Relaxed structures: Hf2RuSi2

One point defect at a time was put into Hf2RuSi2: Ru vacancy; Hf vacancy (16-fold site); Hf vacancy (15-fold site). The perfect cell has 30 atoms. Its lattice was held, and the atoms relaxed.

A neutral Ru vacancy in Hf2RuSi2 (C2/m), 30-atom cell, relaxed in r2SCAN:
29
Lattice="4.9574 -5.9947 -0.0027 -4.9574 -5.9947 0.0027 4.4559 0 -8.2979" pbc="T T T"
Si 5.616 -10.172 -7.668
Si 5.501 -5.995 -7.697
Si 5.616 -1.818 -7.668
Ru 6.581 -8.038 -7.261
Ru 6.581 -3.951 -7.261
Hf 3.693 -7.95 -6.831
Hf -1.233 -5.995 -6.814
Hf 3.693 -4.039 -6.831
Si 2.929 -9.982 -5.17
Si 2.919 -5.995 -5.16
Si 2.929 -2.008 -5.17
Hf 0.805 -8.036 -4.952
Hf 5.8 -5.995 -4.958
Hf 0.805 -3.954 -4.952
Hf 3.633 -7.969 -3.314
Hf -1.33 -5.995 -3.318
Hf 3.633 -4.021 -3.314
Si 1.517 -9.995 -3.153
Si 1.513 -5.995 -3.169
Si 1.517 -1.995 -3.153
Hf 0.737 -8.002 -1.513
Hf 5.729 -5.995 -1.464
Hf 0.737 -3.988 -1.513
Ru -2.136 -8.024 -1.086
Ru 2.764 -5.995 -1.052
Ru -2.136 -3.966 -1.086
Si -1.035 -10.023 -0.576
Si -1.173 -5.995 -0.551
Si -1.035 -1.966 -0.576

A neutral Ru vacancy in Hf2RuSi2 (C2/m), 30-atom cell, relaxed in PBEsol:
29
Lattice="4.9372 -5.964 0.0035 -4.9372 -5.964 -0.0035 4.4275 0 -8.2548" pbc="T T T"
Si 5.462 -5.964 -7.653
Si 0.669 -7.743 -7.617
Si 0.669 -4.186 -7.617
Ru 6.545 -8.002 -7.22
Ru 6.545 -3.926 -7.22
Hf 3.684 -7.923 -6.793
Hf -1.243 -5.964 -6.784
Hf 3.684 -4.005 -6.793
Si 2.896 -5.964 -5.151
Si 2.916 -9.932 -5.141
Si 2.916 -1.996 -5.141
Hf 0.795 -7.994 -4.93
Hf 5.768 -5.964 -4.932
Hf 0.795 -3.934 -4.93
Hf 3.607 -7.922 -3.295
Hf -1.334 -5.964 -3.297
Hf 3.607 -4.006 -3.295
Si 1.491 -5.964 -3.158
Si 1.497 -9.941 -3.138
Si 1.497 -1.987 -3.138
Hf 0.723 -7.955 -1.507
Hf 5.702 -5.964 -1.46
Hf 0.723 -3.973 -1.507
Ru -2.128 -7.991 -1.093
Ru 2.747 -5.964 -1.051
Ru -2.128 -3.937 -1.093
Si -1.016 -9.977 -0.574
Si -1.016 -1.951 -0.574
Si -1.19 -5.964 -0.526

A neutral Hf vacancy (16-fold site) in Hf2RuSi2 (C2/m), 30-atom cell, relaxed in r2SCAN:
29
Lattice="4.9574 -5.9947 -0.0027 -4.9574 -5.9947 0.0027 4.4559 0 -8.2979" pbc="T T T"
Si 5.512 -10.021 -7.693
Si 5.55 -5.995 -7.719
Si 5.512 -1.968 -7.693
Ru 6.6 -8.006 -7.25
Ru 1.673 -5.995 -7.22
Ru 6.6 -3.984 -7.25
Hf 3.718 -7.994 -6.796
Hf 3.718 -3.996 -6.796
Si 2.959 -10.067 -5.222
Si 2.959 -1.923 -5.222
Si 2.952 -5.995 -5.129
Hf 0.852 -7.981 -4.975
Hf 5.815 -5.995 -4.995
Hf 0.852 -4.009 -4.975
Hf 3.624 -8.02 -3.328
Hf -1.346 -5.995 -3.279
Hf 3.624 -3.969 -3.328
Si 1.523 -9.992 -3.159
Si 1.523 -1.998 -3.159
Si 1.5 -5.995 -3.131
Hf 0.713 -8.022 -1.488
Hf 5.671 -5.995 -1.483
Hf 0.713 -3.967 -1.488
Ru -2.147 -8.001 -1.063
Ru 2.794 -5.995 -1.078
Ru -2.147 -3.989 -1.063
Si -1.082 -10.015 -0.564
Si -1.071 -5.995 -0.557
Si -1.082 -1.974 -0.564

A neutral Hf vacancy (16-fold site) in Hf2RuSi2 (C2/m), 30-atom cell, relaxed in PBEsol:
29
Lattice="4.9372 -5.964 0.0035 -4.9372 -5.964 -0.0035 4.4275 0 -8.2548" pbc="T T T"
Si 5.508 -5.964 -7.671
Si 5.467 -9.972 -7.643
Si 5.467 -1.956 -7.643
Ru 6.564 -7.964 -7.205
Ru 1.656 -5.964 -7.177
Ru 6.564 -3.964 -7.205
Hf 3.696 -7.954 -6.76
Hf 3.696 -3.974 -6.76
Si 2.959 -10.031 -5.204
Si 2.959 -1.897 -5.204
Si 2.946 -5.964 -5.098
Hf 0.849 -7.939 -4.952
Hf 5.788 -5.964 -4.966
Hf 0.849 -3.989 -4.952
Hf 3.604 -7.987 -3.308
Hf -1.345 -5.964 -3.262
Hf 3.604 -3.941 -3.308
Si 1.511 -9.942 -3.148
Si 1.489 -5.964 -3.114
Si 1.511 -1.986 -3.148
Hf 0.705 -7.98 -1.482
Hf 5.643 -5.964 -1.474
Hf 0.705 -3.948 -1.482
Ru -2.148 -7.959 -1.061
Ru 2.778 -5.964 -1.069
Ru -2.148 -3.969 -1.061
Si -1.075 -9.961 -0.568
Si -1.066 -5.964 -0.558
Si -1.075 -1.967 -0.568

A neutral Hf vacancy (15-fold site) in Hf2RuSi2 (C2/m), 30-atom cell, relaxed in r2SCAN:
29
Lattice="4.9574 -5.9947 -0.0027 -4.9574 -5.9947 0.0027 4.4559 0 -8.2979" pbc="T T T"
Si 5.51 -9.988 -7.684
Si 5.478 -5.995 -7.732
Si 5.51 -2.002 -7.684
Ru 6.597 -7.985 -7.244
Ru 1.664 -5.995 -7.225
Ru 6.597 -4.005 -7.244
Hf 3.697 -8.013 -6.783
Hf -1.245 -5.995 -6.836
Hf 3.697 -3.977 -6.783
Si 2.983 -5.995 -5.168
Si 2.945 -10.029 -5.11
Si 2.945 -1.961 -5.11
Hf 0.871 -8.041 -4.97
Hf 5.805 -5.995 -4.979
Hf 0.871 -3.949 -4.97
Hf 3.65 -7.946 -3.324
Hf 3.65 -4.044 -3.324
Si 1.615 -5.995 -3.174
Si 1.524 -9.979 -3.122
Si 1.524 -2.011 -3.122
Hf 0.695 -7.952 -1.519
Hf -4.158 -5.995 -1.473
Hf 0.695 -4.038 -1.519
Ru 2.803 -5.995 -1.053
Ru -2.193 -8.037 -1.021
Ru -2.193 -3.952 -1.021
Si -1.156 -5.995 -0.764
Si -1.06 -10.008 -0.588
Si -1.06 -1.981 -0.588

A neutral Hf vacancy (15-fold site) in Hf2RuSi2 (C2/m), 30-atom cell, relaxed in PBEsol:
29
Lattice="4.9372 -5.964 0.0035 -4.9372 -5.964 -0.0035 4.4275 0 -8.2548" pbc="T T T"
Si 5.431 -5.964 -7.693
Si 5.48 -9.937 -7.635
Si 5.48 -1.991 -7.635
Ru 6.566 -7.94 -7.198
Ru 1.664 -5.964 -7.194
Ru 6.566 -3.988 -7.198
Hf -1.236 -5.964 -6.801
Hf 3.676 -7.979 -6.746
Hf 3.676 -3.949 -6.746
Si 2.932 -9.982 -5.078
Si 2.971 -5.964 -5.141
Si 2.932 -1.946 -5.078
Hf 5.774 -5.964 -4.953
Hf 0.863 -8.001 -4.946
Hf 0.863 -3.927 -4.946
Hf 3.625 -7.905 -3.299
Hf 3.625 -4.023 -3.299
Si 1.589 -5.964 -3.155
Si 1.503 -9.93 -3.108
Si 1.503 -1.998 -3.108
Hf 0.683 -7.914 -1.513
Hf -4.145 -5.964 -1.469
Hf 0.683 -4.014 -1.513
Ru -2.186 -8.002 -1.024
Ru 2.788 -5.964 -1.047
Ru -2.186 -3.926 -1.024
Si -1.15 -5.964 -0.79
Si -1.046 -9.961 -0.589
Si -1.046 -1.967 -0.589
